Relaxed structures: YCu

The outermost plane of Y on both faces of a (110) film of YCu was replaced by Sc, Sm or Gd. The film has 6 atoms in its cell. They relaxed, at the in-plane lattice that an earlier step gave it.

A (110) film of YCu, about 7 Å thick, relaxed in PBE (VASP):
6
Lattice="3.4767 0 0 0 4.9168 0 0 0 17.9141" pbc="T T F"
Y 0 2.458 6.496
Cu 1.738 0 6.7
Y 0 0 8.957
Cu 1.738 2.458 8.957
Cu 1.738 0 11.214
Y 0 2.458 11.418

A (110) film of YCu, about 7 Å thick, relaxed in PBEsol (GPAW):
6
Lattice="3.4767 0 0 0 4.9168 0 0 0 17.9141" pbc="T T F"
Y 0 2.458 6.567
Cu 1.738 0 6.77
Y 0 0 8.957
Cu 1.738 2.458 8.957
Cu 1.738 0 11.144
Y 0 2.458 11.347

A (110) film of YCu, about 7 Å thick, relaxed in LDA (CP2K):
6
Lattice="3.4767 0 0 0 4.9168 0 0 0 17.9141" pbc="T T F"
Y 0 2.458 6.631
Cu 1.738 0 6.83
Y 0 0 8.957
Cu 1.738 2.458 8.957
Cu 1.738 0 11.084
Y 0 2.458 11.283

A (110) film of YCu, about 7 Å thick, with Sc for the outermost Y, relaxed in PBE (VASP):
6
Lattice="3.4767 0 0 0 4.9168 0 0 0 17.917" pbc="T T F"
Cu 1.738 0 6.728
Sc 0 2.458 6.722
Y 0 0 8.958
Cu 1.738 2.458 8.958
Cu 1.738 0 11.189
Sc 0 2.458 11.195

A (110) film of YCu, about 7 Å thick, with Sc for the outermost Y, relaxed in PBEsol (GPAW):
6
Lattice="3.4767 0 0 0 4.9168 0 0 0 17.917" pbc="T T F"
Cu 1.738 0 6.802
Sc 0 2.458 6.791
Y 0 0 8.958
Cu 1.738 2.458 8.958
Cu 1.738 0 11.115
Sc 0 2.458 11.126

A (110) film of YCu, about 7 Å thick, with Sc for the outermost Y, relaxed in LDA (CP2K):
6
Lattice="3.4767 0 0 0 4.9168 0 0 0 17.917" pbc="T T F"
Cu 1.738 0 6.869
Sc 0 2.458 6.854
Y 0 0 8.958
Cu 1.738 2.458 8.958
Cu 1.738 0 11.048
Sc 0 2.458 11.063

A (110) film of YCu, about 7 Å thick, with Gd for the outermost Y, spin-polarized, relaxed in PBE (VASP):
6
Lattice="3.4767 0 0 0 4.9168 0 0 0 17.917" pbc="T T F"
Gd 0 2.458 6.453
Cu 1.738 0 6.703
Y 0 0 8.958
Cu 1.738 2.458 8.958
Cu 1.738 0 11.214
Gd 0 2.458 11.464
